Relaxed structures: Sr2SSe

Biaxial strain was applied to Sr2SSe in the (110) plane. Positive strain is tensile. Indices refer to the conventional cell of the ordered crystal (P4/mmm). On the cubic axes of the simpler crystal in which S and Se aren't told apart, (110) is of the type {100}. The atoms and the rest of the lattice relaxed, so that the only stress is the imposed one.

Sr2SSe (P4/mmm), relaxed in optB86b-vdW (VASP):
{"group": "P4/mmm", "cell": {"a": 4.333, "c": 6.128}, "sites": [["S", "1c", 0.5, 0.5, 0], ["Se", "1b", 0, 0, 0.5], ["Sr", "1a", 0, 0, 0], ["Sr", "1d", 0.5, 0.5, 0.5]]}

Sr2SSe (P4/mmm), -0.75% biaxial strain in the (110) plane, relaxed in r2SCAN (VASP):
{"group": "Cmmm", "cell": {"a": 6.12, "b": 6.18, "c": 6.12}, "sites": [["S", "2b", 0, 0.5, 0], ["Se", "2d", 0, 0, 0.5], ["Sr", "2a", 0, 0, 0], ["Sr", "2c", 0, 0.5, 0.5]]}

Sr2SSe (P4/mmm), -0.75% biaxial strain in the (110) plane, relaxed in PBEsol (Quantum ESPRESSO):
{"group": "Cmmm", "cell": {"a": 6.04, "b": 6.099, "c": 6.041}, "sites": [["S", "2b", 0, 0.5, 0], ["Se", "2d", 0, 0, 0.5], ["Sr", "2a", 0, 0, 0], ["Sr", "2c", 0, 0.5, 0.5]]}

Sr2SSe (P4/mmm), -0.75% biaxial strain in the (110) plane, relaxed in optB86b-vdW (VASP):
{"group": "Cmmm", "cell": {"a": 6.082, "b": 6.14, "c": 6.082}, "sites": [["S", "2b", 0, 0.5, 0], ["Se", "2d", 0, 0, 0.5], ["Sr", "2a", 0, 0, 0], ["Sr", "2c", 0, 0.5, 0.5]]}

Sr2SSe (P4/mmm), -1.5% biaxial strain in the (110) plane, relaxed in r2SCAN (VASP):
{"group": "Cmmm", "cell": {"a": 6.073, "b": 6.195, "c": 6.074}, "sites": [["S", "2b", 0, 0.5, 0], ["Se", "2d", 0, 0, 0.5], ["Sr", "2a", 0, 0, 0], ["Sr", "2c", 0, 0.5, 0.5]]}

Sr2SSe (P4/mmm), -1.5% biaxial strain in the (110) plane, relaxed in PBEsol (Quantum ESPRESSO):
{"group": "Cmmm", "cell": {"a": 5.995, "b": 6.112, "c": 5.995}, "sites": [["S", "2b", 0, 0.5, 0], ["Se", "2d", 0, 0, 0.5], ["Sr", "2a", 0, 0, 0], ["Sr", "2c", 0, 0.5, 0.5]]}

Sr2SSe (P4/mmm), -1.5% biaxial strain in the (110) plane, relaxed in optB86b-vdW (VASP):
{"group": "Cmmm", "cell": {"a": 6.036, "b": 6.152, "c": 6.036}, "sites": [["S", "2b", 0, 0.5, 0], ["Se", "2d", 0, 0, 0.5], ["Sr", "2a", 0, 0, 0], ["Sr", "2c", 0, 0.5, 0.5]]}

Sr2SSe (P4/mmm), -2.25% biaxial strain in the (110) plane, relaxed in r2SCAN (VASP):
{"group": "Cmmm", "cell": {"a": 6.027, "b": 6.209, "c": 6.028}, "sites": [["S", "2b", 0, 0.5, 0], ["Se", "2d", 0, 0, 0.5], ["Sr", "2a", 0, 0, 0], ["Sr", "2c", 0, 0.5, 0.5]]}

Sr2SSe (P4/mmm), -2.25% biaxial strain in the (110) plane, relaxed in PBEsol (Quantum ESPRESSO):
{"group": "Cmmm", "cell": {"a": 5.949, "b": 6.126, "c": 5.949}, "sites": [["S", "2b", 0, 0.5, 0], ["Se", "2d", 0, 0, 0.5], ["Sr", "2a", 0, 0, 0], ["Sr", "2c", 0, 0.5, 0.5]]}

Sr2SSe (P4/mmm), -2.25% biaxial strain in the (110) plane, relaxed in optB86b-vdW (VASP):
{"group": "Cmmm", "cell": {"a": 5.99, "b": 6.164, "c": 5.99}, "sites": [["S", "2b", 0, 0.5, 0], ["Se", "2d", 0, 0, 0.5], ["Sr", "2a", 0, 0, 0], ["Sr", "2c", 0, 0.5, 0.5]]}

Sr2SSe (P4/mmm), -2.25% biaxial strain in the (110) plane, other dimensions held, relaxed in r2SCAN (VASP):
{"group": "Cmmm", "cell": {"a": 6.027, "b": 6.166, "c": 6.028}, "sites": [["S", "2b", 0, 0.5, 0], ["Se", "2d", 0, 0, 0.5], ["Sr", "2a", 0, 0, 0], ["Sr", "2c", 0, 0.5, 0.5]]}

Sr2SSe (P4/mmm), -2.25% biaxial strain in the (110) plane, other dimensions held, relaxed in PBEsol (Quantum ESPRESSO):
{"group": "Cmmm", "cell": {"a": 5.949, "b": 6.086, "c": 5.949}, "sites": [["S", "2b", 0, 0.5, 0], ["Se", "2d", 0, 0, 0.5], ["Sr", "2a", 0, 0, 0], ["Sr", "2c", 0, 0.5, 0.5]]}

Sr2SSe (P4/mmm), -2.25% biaxial strain in the (110) plane, other dimensions held, relaxed in optB86b-vdW (VASP):
{"group": "Cmmm", "cell": {"a": 5.99, "b": 6.128, "c": 5.99}, "sites": [["S", "2b", 0, 0.5, 0], ["Se", "2d", 0, 0, 0.5], ["Sr", "2a", 0, 0, 0], ["Sr", "2c", 0, 0.5, 0.5]]}
